Relaxed structures: ZnTiO3

Films of ZnTiO3 with (0001) faces were cut to different thicknesses. Each has the bulk's composition, and bare surfaces. The in-plane lattice was held at the bulk's, and all atoms relaxed.

The (0001) surface of ZnTiO3 (R-3), 4.7 Å film, relaxed in PBE (VASP):
10
Lattice="5.123 0 0 -2.5615 4.4367 0 0 0 16.9011" pbc="T T F"
Zn 0 2.958 6.973
O 1.641 0.137 7.357
O 4.183 1.353 7.357
O 1.86 2.947 7.357
Ti 0 0 8.314
Ti 2.562 1.479 8.587
O 3.501 0.126 9.544
O 0.92 1.342 9.544
O 3.263 2.969 9.544
Zn 0 2.958 9.928

The (0001) surface of ZnTiO3 (R-3), 9.4 Å film, relaxed in PBE (VASP):
20
Lattice="5.123 0 0 -2.5615 4.4367 0 0 0 21.5897" pbc="T T F"
Zn 0 2.958 7.084
O 1.662 0.168 7.336
O 4.147 1.355 7.336
O 1.876 2.914 7.336
Ti 0 0 8.16
Ti 2.562 1.479 8.668
O 3.528 0.089 9.538
O 0.875 1.337 9.538
O 3.282 3.01 9.538
Zn 0 2.958 10.457
Zn 0 0 11.133
O -0.875 1.621 12.051
O 1.595 2.869 12.051
O -0.721 4.384 12.051
Ti 2.562 1.479 12.922
Ti 0 2.958 13.429
O 3.247 0.044 14.254
O 0.976 1.603 14.254
O 3.461 2.79 14.254
Zn 0 0 14.506

The (0001) surface of ZnTiO3 (R-3), 14.1 Å film, relaxed in PBE (VASP):
30
Lattice="5.123 0 0 -2.5615 4.4367 0 0 0 26.2782" pbc="T T F"
Zn 0 2.958 7.073
O 1.661 0.166 7.333
O 4.149 1.355 7.333
O 1.875 2.915 7.333
Ti 0 0 8.165
Ti 2.562 1.479 8.657
O 3.53 0.094 9.535
O 0.878 1.333 9.535
O 3.277 3.01 9.535
Zn 0 2.958 10.433
Zn 0 0 11.162
O -0.868 1.642 12.031
O 1.574 2.864 12.031
O -0.705 4.368 12.031
Ti 2.562 1.479 12.833
Ti 0 2.958 13.445
O 3.267 0.069 14.247
O 0.988 1.573 14.247
O 3.43 2.795 14.247
Zn 0 0 15.116
Zn 2.562 1.479 15.845
O -0.716 1.427 16.743
O 1.684 3.104 16.743
O -0.968 4.343 16.743
Ti 0 2.958 17.622
Ti 0 0 18.113
O 0.687 1.521 18.946
O -1.587 3.081 18.946
O 0.901 4.27 18.946
Zn 2.562 1.479 19.205

The (0001) surface of ZnTiO3 (R-3), 18.8 Å film, relaxed in PBE (VASP):
40
Lattice="5.123 0 0 -2.5615 4.4367 0 0 0 30.9668" pbc="T T F"
Zn 0 2.958 7.069
O 1.661 0.167 7.324
O 4.148 1.355 7.324
O 1.875 2.915 7.324
Ti 0 0 8.156
Ti 2.562 1.479 8.649
O 3.529 0.093 9.527
O 0.878 1.333 9.527
O 3.278 3.01 9.527
Zn 0 2.958 10.426
Zn 0 0 11.154
O -0.869 1.641 12.025
O 1.575 2.864 12.025
O -0.706 4.368 12.025
Ti 2.562 1.479 12.833
Ti 0 2.958 13.433
O 3.262 0.069 14.242
O 0.99 1.577 14.242
O 3.432 2.791 14.242
Zn 0 0 15.095
Zn 2.562 1.479 15.871
O -0.701 1.41 16.724
O 1.691 3.124 16.724
O -0.99 4.339 16.724
Ti 0 2.958 17.533
Ti 0 0 18.134
O 0.706 1.547 18.942
O -1.575 3.052 18.942
O 0.869 4.274 18.942
Zn 2.562 1.479 19.813
Zn 0 2.958 20.541
O 1.684 0.145 21.44
O 4.155 1.386 21.44
O 1.845 2.906 21.44
Ti 0 0 22.318
Ti 2.562 1.479 22.811
O 3.536 0.124 23.643
O 0.901 1.312 23.643
O 3.248 3 23.643
Zn 0 2.958 23.898
